Relaxed structures: Zn5Se4Te

In Zn5Se4Te, every Zn atom was replaced by Mg, Cd or Hg. Each began in the structure of Zn5Se4Te, and the atoms and the lattice relaxed within its symmetry.

Mg5Se4Te (I-4m2), relaxed in PBE (VASP):
{"group": "I-4m2", "cell": {"a": 4.318, "c": 30.343}, "sites": [["Mg", "2a", 0, 0, 0], ["Mg", "4e", 0, 0, 0.1927], ["Mg", "4e", 0, 0, 0.4039], ["Se", "4f", 0, 0.5, 0.1442], ["Se", "4f", 0, 0.5, 0.548], ["Te", "2d", 0, 0.5, 0.75]]}

Hg5Se4Te (I-4m2), relaxed in PBE (VASP):
{"group": "I-4m2", "cell": {"a": 4.502, "c": 31.573}, "sites": [["Hg", "2a", 0, 0, 0], ["Hg", "4e", 0, 0, 0.1948], ["Hg", "4e", 0, 0, 0.4029], ["Se", "4f", 0, 0.5, 0.1458], ["Se", "4f", 0, 0.5, 0.5486], ["Te", "2d", 0, 0.5, 0.75]]}
